Relaxed structures from a DFT study of interstitial Na in PbTiO3 (P4mm)

They can include metastable forms and reference structures, such as a clean host or a free molecule. Learned potentials proposed many of the starting structures, and made any amorphous part.

A periodic cell (NaO36Pb12Ti12, charge +1), relaxed in r2SCAN:
61
Lattice="7.6846 -3.8423 4.4826 3.8423 7.6846 -4.4826 -3.8423 7.6846 4.4826" pbc="T T T"
O 3.872 5.766 -2.891
Ti 5.794 5.768 -2.423
Na 3.843 7.712 -1.852
O 2.002 5.861 -0.721
O 5.705 5.871 -0.666
O 2.023 9.559 -0.69
O 1.953 1.973 -0.617
Pb 0.005 3.89 0.045
Pb 7.681 3.903 0.082
Pb 3.847 3.96 0.096
Pb 0.087 7.663 0.125
Pb 7.615 7.723 0.095
Pb 3.864 11.445 0.129
Pb 0.059 11.542 0.089
Pb 3.838 7.681 0.67
O 0.019 1.953 1.549
O 1.934 0.031 1.579
O 7.68 1.941 1.636
O 9.616 3.887 1.559
O 5.772 0.023 1.678
O 3.854 1.96 1.69
O 1.927 3.889 1.69
O 5.778 3.89 1.714
O 0.029 5.759 1.72
O 7.675 5.791 1.686
O 0.041 9.613 1.717
O 1.932 11.516 1.715
O 3.85 5.747 1.935
O 1.902 7.686 1.945
O 5.799 7.69 1.902
O 3.85 9.628 1.922
Ti 9.606 1.933 2
Ti 9.601 5.818 2.042
Ti 1.962 1.975 2.066
Ti 5.766 1.958 2.116
Ti 1.886 5.724 2.307
Ti 5.821 5.727 2.289
Ti 5.811 9.646 2.282
Ti 1.886 9.662 2.292
O 1.862 1.872 3.822
O 5.779 -1.872 3.875
O 5.795 1.963 3.88
O -1.874 5.718 3.916
O 5.865 5.669 4.04
O 1.845 9.718 4.037
O 5.837 9.659 4.029
O 1.864 5.668 4.056
Pb 3.882 3.821 4.617
Pb -0.005 7.716 4.569
Pb 3.835 7.681 4.635
O 5.77 0.034 6.114
O 5.771 7.687 6.12
O 3.851 1.927 6.222
O 1.938 3.829 6.25
O 5.781 3.834 6.22
O 0.012 5.761 6.172
O 3.857 5.756 6.173
Ti 5.798 1.915 6.64
Ti 1.909 5.792 6.589
Ti 5.806 5.78 6.58
Pb 3.877 3.965 8.749

A periodic cell (NaO69Pb23Ti23, charge +1), relaxed in r2SCAN:
116
Lattice="-11.5269 3.8423 0 0 -11.5269 4.4826 -3.8423 7.6846 8.9651" pbc="T T T"
O -1.92 0.007 1.605
O -11.523 1.922 1.62
O -9.594 3.85 1.591
O -3.845 -1.922 1.706
O -9.599 0.002 1.701
O -5.755 0.015 1.736
O -7.666 1.928 1.696
O -3.856 1.945 1.691
Ti -1.941 -1.935 2.086
Ti -9.58 1.907 2.084
Ti -1.945 1.958 2.066
Ti -9.614 -1.902 2.152
Ti -5.749 -1.901 2.16
Ti -5.763 1.933 2.173
Na -11.519 3.866 2.639
O -1.864 -1.858 3.841
O -1.854 1.866 3.819
O -9.666 1.988 3.84
O -9.658 5.713 3.805
O -9.608 -5.777 3.892
O -5.737 -5.751 3.916
O -1.919 -5.714 3.948
O -9.614 -1.874 3.913
O -5.739 -1.899 3.926
O -5.759 1.929 3.935
Pb -7.669 -7.677 4.571
Pb -3.871 -7.643 4.593
Pb -11.522 -3.804 4.564
Pb -7.643 -3.811 4.578
Pb -3.835 -3.832 4.625
Pb -11.531 0.039 4.637
Pb -7.678 -0.008 4.612
Pb -3.811 -0.015 4.634
Pb -7.738 3.823 4.622
Pb -3.853 3.82 4.615
Pb -11.54 3.812 5.168
O -11.522 -5.748 6.057
O -7.665 -5.742 6.142
O -9.598 -3.819 6.136
O -5.761 -7.672 6.188
O -1.921 -7.66 6.156
O -3.842 -5.75 6.199
O -5.76 -3.832 6.189
O -1.929 -3.832 6.246
O -11.527 -1.906 6.193
O -7.681 -1.908 6.186
O -3.835 -1.922 6.244
O -9.603 0.007 6.227
O -5.756 -0.009 6.187
O -7.697 1.902 6.222
O -3.835 1.917 6.223
O -5.778 3.817 6.181
O -7.705 5.742 6.207
O -13.453 7.65 6.211
O -11.532 1.884 6.424
O -13.482 3.829 6.412
O -9.575 3.826 6.393
O -11.53 5.778 6.394
Ti -9.571 -5.729 6.532
Ti -5.76 -5.764 6.644
Ti -9.61 -1.928 6.64
Ti -5.78 5.727 6.641
Ti -1.914 -5.768 6.659
Ti -5.772 -1.924 6.667
Ti -5.768 1.903 6.653
Ti -1.973 -1.973 6.807
Ti -9.564 1.864 6.781
Ti -13.493 5.791 6.777
Ti -9.571 5.792 6.769
O -5.786 -5.785 8.405
O -13.436 -1.966 8.418
O -9.618 -1.966 8.399
O -5.782 -1.94 8.428
O -5.776 1.895 8.409
O -5.78 5.735 8.4
O -13.434 9.581 8.401
O -9.534 1.846 8.532
O -13.509 5.811 8.524
O -9.556 5.81 8.519
O -13.522 1.847 8.559
Pb -11.527 -3.912 9.099
Pb -7.697 -3.862 9.095
Pb -3.87 -3.879 9.117
Pb -11.522 -0.043 9.12
Pb -7.67 -0.018 9.118
Pb -3.868 0.007 9.132
Pb -7.683 3.821 9.101
Pb -3.858 3.862 9.083
Pb -11.5 7.693 9.1
Pb -7.678 7.707 9.08
Pb -11.52 3.851 9.168
O -3.849 -5.797 10.694
O -9.601 -3.876 10.696
O -5.773 -3.87 10.695
O -11.526 -1.96 10.668
O -7.693 -1.951 10.673
O -3.861 -1.956 10.715
O -13.456 -0.034 10.707
O -9.609 -0.025 10.704
O -5.767 -0.007 10.707
O -11.524 1.911 10.678
O -7.676 1.906 10.701
O -3.855 1.921 10.705
O -13.454 3.842 10.687
O -9.603 3.84 10.689
O -5.773 3.83 10.664
O -11.52 5.761 10.694
Ti -13.436 -1.952 11.125
Ti -9.609 -1.935 11.131
Ti -5.783 -1.924 11.126
Ti -13.444 1.918 11.09
Ti -9.592 1.915 11.118
Ti -5.762 1.932 11.155
O -9.609 -1.937 12.886
O -5.774 -1.935 12.887
Pb -3.829 -3.791 13.242

A periodic cell (NaO36Pb12Ti12, charge +1), relaxed in r2SCAN:
61
Lattice="7.6846 -3.8423 4.4826 3.8423 7.6846 -4.4826 -3.8423 7.6846 4.4826" pbc="T T T"
O 3.821 5.719 -2.823
Ti 5.808 5.844 -2.448
Pb 3.813 3.86 -1.222
O 1.921 1.936 -0.703
O 1.9 5.759 -0.69
O 5.733 5.774 -0.673
O 1.927 9.57 -0.535
Pb 0.041 3.819 0.143
Pb 7.557 3.897 0.113
Pb 11.479 3.904 0.054
Pb -0.002 7.618 0.068
Pb 3.867 7.563 0.133
Pb 7.69 7.66 0.139
Pb 3.851 11.517 0.09
Na 3.826 3.83 1.398
O 1.862 0.023 1.648
O 7.642 1.897 1.64
O 9.564 3.865 1.635
O 5.779 0.005 1.689
O -0.024 1.874 1.709
O -0.005 5.777 1.718
O 7.678 5.785 1.734
O 1.871 7.656 1.686
O 3.844 9.577 1.701
O -0.009 9.651 1.678
O 1.87 11.531 1.679
O 5.786 7.672 1.761
O 3.821 1.798 1.921
O 1.793 3.829 1.94
O 5.861 3.84 1.916
O 3.833 5.863 1.926
Ti 9.512 1.987 2.024
Ti 1.961 9.537 2.046
Ti 5.761 1.878 2.246
Ti 9.602 5.758 2.184
Ti 5.745 9.594 2.16
Ti 1.869 1.891 2.262
Ti 1.875 5.771 2.262
Ti 5.77 5.773 2.284
O 1.871 9.614 3.815
O 5.771 -1.899 3.878
O -1.916 5.775 3.928
O 5.756 9.61 3.926
O 1.839 1.824 4.015
O 5.848 1.822 3.999
O 1.832 5.833 4.013
O 5.811 5.806 4.042
Pb 7.681 7.718 4.388
Pb 3.779 7.691 4.539
Pb -0.009 7.812 4.572
Pb 3.793 3.777 4.662
O 5.746 3.814 6.132
O 3.81 5.743 6.112
O 5.773 -0.013 6.242
O 3.841 1.915 6.202
O 1.906 3.833 6.171
O -0.007 5.777 6.163
O 5.786 7.693 6.152
Ti 5.701 5.71 6.49
Ti 5.781 1.902 6.645
Ti 1.895 5.784 6.599

A periodic cell (NaO36Pb12Ti12, charge +1), relaxed in HSE06:
61
Lattice="7.6846 -3.8423 4.4826 3.8423 7.6846 -4.4826 -3.8423 7.6846 4.4826" pbc="T T T"
O 3.873 5.769 -2.891
Ti 5.797 5.766 -2.414
Na 3.846 7.711 -1.828
O 1.996 5.854 -0.755
O 5.714 5.863 -0.697
O 2.02 9.567 -0.722
O 1.947 1.968 -0.649
Pb 0.007 3.89 0.077
Pb 7.682 3.899 0.115
Pb 3.851 3.955 0.136
Pb 7.624 7.725 0.135
Pb 0.055 11.545 0.12
Pb 0.079 7.668 0.162
Pb 3.867 11.454 0.165
Pb 3.841 7.683 0.704
O 0.022 1.95 1.548
O 1.934 0.03 1.579
O 7.68 1.938 1.631
O 9.619 3.887 1.56
O 5.771 0.02 1.675
O 3.854 1.96 1.682
O 1.928 3.887 1.689
O 5.781 3.889 1.715
O 0.029 5.762 1.719
O 7.676 5.793 1.685
O 0.037 9.613 1.717
O 1.932 11.515 1.709
O 3.851 5.748 1.926
O 1.901 7.686 1.934
O 5.798 7.692 1.898
O 3.849 9.631 1.914
Ti 9.605 1.929 2.009
Ti 9.6 5.819 2.05
Ti 1.967 1.976 2.074
Ti 5.766 1.955 2.123
Ti 1.885 5.723 2.305
Ti 5.822 5.725 2.29
Ti 5.811 9.648 2.285
Ti 1.883 9.663 2.291
O 5.779 -1.874 3.846
O 1.869 1.877 3.79
O 5.791 1.958 3.847
O -1.877 5.723 3.881
O 1.858 5.662 4.018
O 5.87 5.667 4.005
O 1.841 9.722 4.001
O 5.842 9.667 3.997
Pb -0.005 7.715 4.6
Pb 3.877 3.824 4.651
Pb 3.831 7.68 4.656
O 5.774 0.034 6.11
O 5.77 7.684 6.113
O 3.849 1.927 6.223
O 1.938 3.828 6.247
O 5.777 3.834 6.212
O 0.013 5.763 6.165
O 3.854 5.756 6.169
Ti 5.798 1.916 6.644
Ti 1.908 5.791 6.598
Ti 5.803 5.78 6.587
Pb 3.879 3.964 8.782

A periodic cell (NaO36Pb12Ti12, net moment 1 μB), relaxed in HSE06:
61
Lattice="7.6846 -3.8423 4.4826 3.8423 7.6846 -4.4826 -3.8423 7.6846 4.4826" pbc="T T T"
O 3.874 5.774 -2.898
Ti 5.794 5.766 -2.418
Na 3.844 7.709 -1.831
O 2.004 5.861 -0.75
O 5.708 5.869 -0.692
O 2.027 9.561 -0.719
O 1.946 1.967 -0.642
Pb 0.007 3.895 0.082
Pb 3.85 3.948 0.14
Pb 7.676 3.898 0.119
Pb 7.626 7.723 0.14
Pb 0.055 11.541 0.129
Pb 0.076 7.668 0.169
Pb 3.866 11.458 0.171
Pb 3.837 7.684 0.704
O 0.02 1.945 1.544
O 1.929 0.032 1.574
O 7.684 1.942 1.631
O 9.623 3.888 1.552
O 5.771 0.023 1.672
O 3.852 1.958 1.682
O 1.925 3.883 1.686
O 5.78 3.888 1.709
O 0.026 5.759 1.716
O 7.679 5.79 1.682
O 0.037 9.615 1.713
O 1.93 11.52 1.707
O 3.851 5.747 1.923
O 1.904 7.686 1.934
O 5.799 7.691 1.893
O 3.85 9.63 1.911
Ti 9.609 1.931 2.004
Ti 9.601 5.815 2.046
Ti 1.963 1.974 2.07
Ti 5.768 1.957 2.117
Ti 1.888 5.726 2.303
Ti 5.818 5.727 2.289
Ti 5.807 9.645 2.284
Ti 1.885 9.659 2.289
O 5.783 -1.877 3.85
O 1.862 1.869 3.794
O 5.795 1.963 3.851
O -1.877 5.719 3.888
O 1.863 5.668 4.026
O 5.863 5.667 4.013
O 1.845 9.716 4.008
O 5.837 9.663 4.004
Pb -0.002 7.717 4.604
Pb 3.877 3.822 4.655
Pb 3.832 7.683 4.669
O 5.776 0.03 6.109
O 5.771 7.69 6.114
O 3.85 1.927 6.219
O 1.938 3.831 6.243
O 5.78 3.833 6.209
O 0.011 5.767 6.165
O 3.856 5.76 6.166
Ti 5.796 1.915 6.641
Ti 1.91 5.789 6.593
Ti 5.803 5.781 6.584
Pb 3.876 3.968 8.769

A periodic cell (NaO36Pb12Ti12, charge +1), relaxed in DD-RSH-CAM:
61
Lattice="7.6846 -3.8423 4.4826 3.8423 7.6846 -4.4826 -3.8423 7.6846 4.4826" pbc="T T T"
O 3.875 5.773 -2.889
Ti 5.798 5.765 -2.417
Na 3.846 7.711 -1.83
O 1.992 5.85 -0.775
O 1.94 1.962 -0.664
O 5.719 5.859 -0.715
O 2.018 9.572 -0.739
Pb 0.006 3.891 0.096
Pb 7.682 3.898 0.134
Pb 3.853 3.953 0.149
Pb 0.055 11.547 0.138
Pb 0.076 7.67 0.177
Pb 7.623 7.726 0.152
Pb 3.869 11.456 0.178
Pb 3.842 7.684 0.708
O 1.931 0.031 1.584
O 0.023 1.946 1.553
O 7.68 1.938 1.629
O 9.624 3.888 1.563
O 5.772 0.018 1.676
O 3.854 1.959 1.677
O 1.93 3.888 1.694
O 5.781 3.89 1.719
O 0.028 5.764 1.727
O 7.676 5.793 1.689
O 0.037 9.613 1.723
O 1.933 11.515 1.711
O 3.851 5.754 1.919
O 1.908 7.685 1.927
O 5.793 7.693 1.894
O 3.849 9.627 1.909
Ti 9.606 1.929 2.003
Ti 9.6 5.819 2.047
Ti 1.968 1.976 2.071
Ti 5.766 1.955 2.119
Ti 1.887 5.724 2.304
Ti 5.821 5.726 2.29
Ti 5.809 9.647 2.287
Ti 1.884 9.662 2.29
O 5.783 -1.878 3.832
O 1.874 1.88 3.772
O 5.79 1.955 3.831
O -1.881 5.726 3.87
O 1.858 5.662 4.006
O 5.869 5.667 3.993
O 1.841 9.722 3.989
O 5.843 9.669 3.989
Pb -0.005 7.715 4.616
Pb 3.877 3.824 4.667
Pb 3.829 7.68 4.674
O 5.775 0.035 6.113
O 5.77 7.683 6.112
O 3.846 1.928 6.229
O 1.937 3.826 6.249
O 5.776 3.833 6.208
O 0.014 5.764 6.163
O 3.853 5.756 6.168
Ti 5.797 1.916 6.644
Ti 1.907 5.789 6.597
Ti 5.801 5.779 6.584
Pb 3.877 3.967 8.795

A periodic cell (NaO36Pb12Ti12, net moment 1 μB), relaxed in DD-RSH-CAM:
61
Lattice="7.6846 -3.8423 4.4826 3.8423 7.6846 -4.4826 -3.8423 7.6846 4.4826" pbc="T T T"
O 3.875 5.78 -2.894
Ti 5.796 5.765 -2.422
Na 3.845 7.708 -1.825
O 1.999 5.855 -0.771
O 1.939 1.962 -0.656
O 5.714 5.865 -0.711
O 2.023 9.566 -0.738
Pb 0.006 3.894 0.105
Pb 7.676 3.895 0.138
Pb 0.053 11.543 0.149
Pb 3.853 3.945 0.154
Pb 0.073 7.67 0.187
Pb 7.625 7.723 0.16
Pb 3.868 11.461 0.187
Pb 3.838 7.684 0.698
O 0.021 1.938 1.55
O 1.925 0.032 1.579
O 7.685 1.941 1.632
O 9.63 3.888 1.557
O 5.772 0.022 1.674
O 3.852 1.957 1.679
O 1.927 3.882 1.69
O 5.78 3.888 1.712
O 0.025 5.76 1.722
O 7.68 5.789 1.686
O 0.036 9.617 1.717
O 1.931 11.521 1.708
O 3.852 5.755 1.914
O 1.913 7.686 1.926
O 5.791 7.691 1.888
O 3.85 9.623 1.904
Ti 9.61 1.93 1.998
Ti 9.601 5.815 2.042
Ti 1.965 1.975 2.066
Ti 5.768 1.957 2.112
Ti 1.889 5.727 2.302
Ti 5.817 5.728 2.287
Ti 5.805 9.645 2.285
Ti 1.885 9.658 2.288
O 5.787 -1.882 3.836
O 1.867 1.872 3.775
O 5.794 1.96 3.834
O -1.881 5.722 3.875
O 1.864 5.669 4.014
O 5.863 5.669 4
O 1.846 9.716 3.997
O 5.838 9.665 3.996
Pb -0.001 7.717 4.618
Pb 3.877 3.825 4.672
Pb 3.831 7.683 4.688
O 5.776 0.03 6.113
O 5.77 7.69 6.114
O 3.849 1.929 6.223
O 1.939 3.83 6.245
O 5.778 3.833 6.207
O 0.011 5.769 6.163
O 3.855 5.761 6.166
Ti 5.795 1.916 6.64
Ti 1.91 5.786 6.591
Ti 5.802 5.78 6.581
Pb 3.874 3.969 8.781
